Relaxed structures: Mn2B

Shear strain was applied to Mn2B between [001] and [100]. The strain is the decrease of the right angle between them, in hundredths of a radian. Only the atoms relaxed in the strained cells.

Mn2B (Fddd), relaxed in r2SCAN (VASP):
{"group": "Fddd", "origin": 2, "cell": {"a": 4.101, "b": 7.077, "c": 14.165}, "sites": [["B", "16g", 0.125, 0.125, 0.0011], ["Mn", "16f", 0.125, 0.2973, 0.125], ["Mn", "16g", 0.125, 0.125, 0.5444]]}

Mn2B (Fddd), relaxed in PBEsol (Quantum ESPRESSO):
{"group": "Fddd", "origin": 2, "cell": {"a": 4.09, "b": 7.067, "c": 14.131}, "sites": [["B", "16g", 0.125, 0.125, 0.0012], ["Mn", "16f", 0.125, 0.2972, 0.125], ["Mn", "16g", 0.125, 0.125, 0.5443]]}

Mn2B (Fddd), +1.2% shear strain between [001] and [100], relaxed in r2SCAN (VASP):
{"group": "C2/c", "cell": {"a": 4.1, "b": 7.078, "c": 7.351, "beta": 105.51}, "sites": [["B", "8f", 0.1243, 0.3749, 0.4978], ["Mn", "4e", 0, 0.2029, 0.25], ["Mn", "4e", 0, 0.4526, 0.75], ["Mn", "8f", 0.0814, 0.1252, 0.9113]]}

Mn2B (Fddd), +1.2% shear strain between [001] and [100], relaxed in PBEsol (Quantum ESPRESSO):
{"group": "C2/c", "cell": {"a": 4.091, "b": 7.067, "c": 7.332, "beta": 105.51}, "sites": [["B", "8f", 0.1243, 0.3749, 0.4977], ["Mn", "4e", 0, 0.2029, 0.25], ["Mn", "4e", 0, 0.4528, 0.75], ["Mn", "8f", 0.0815, 0.1252, 0.9113]]}

Mn2B (Fddd), +2.4% shear strain between [001] and [100], relaxed in r2SCAN (VASP):
{"group": "C2/c", "cell": {"a": 4.101, "b": 7.078, "c": 7.328, "beta": 104.87}, "sites": [["B", "8f", 0.1247, 0.3749, 0.4977], ["Mn", "4e", 0, 0.2029, 0.25], ["Mn", "4e", 0, 0.4525, 0.75], ["Mn", "8f", 0.0822, 0.1255, 0.9113]]}

Mn2B (Fddd), +2.4% shear strain between [001] and [100], relaxed in PBEsol (Quantum ESPRESSO):
{"group": "C2/c", "cell": {"a": 4.091, "b": 7.067, "c": 7.309, "beta": 104.87}, "sites": [["B", "8f", 0.1247, 0.3748, 0.4976], ["Mn", "4e", 0, 0.2029, 0.25], ["Mn", "4e", 0, 0.4527, 0.75], ["Mn", "8f", 0.0824, 0.1254, 0.9113]]}

Mn2B (Fddd), +3.6% shear strain between [001] and [100], relaxed in r2SCAN (VASP):
{"group": "C2/c", "cell": {"a": 4.101, "b": 7.078, "c": 7.304, "beta": 104.23}, "sites": [["B", "8f", 0.125, 0.3747, 0.4976], ["Mn", "4e", 0, 0.203, 0.25], ["Mn", "4e", 0, 0.4524, 0.75], ["Mn", "8f", 0.083, 0.1257, 0.9112]]}

Mn2B (Fddd), +3.6% shear strain between [001] and [100], relaxed in PBEsol (Quantum ESPRESSO):
{"group": "C2/c", "cell": {"a": 4.091, "b": 7.067, "c": 7.286, "beta": 104.23}, "sites": [["B", "8f", 0.1251, 0.3746, 0.4975], ["Mn", "4e", 0, 0.2029, 0.25], ["Mn", "4e", 0, 0.4526, 0.75], ["Mn", "8f", 0.0833, 0.1256, 0.9113]]}
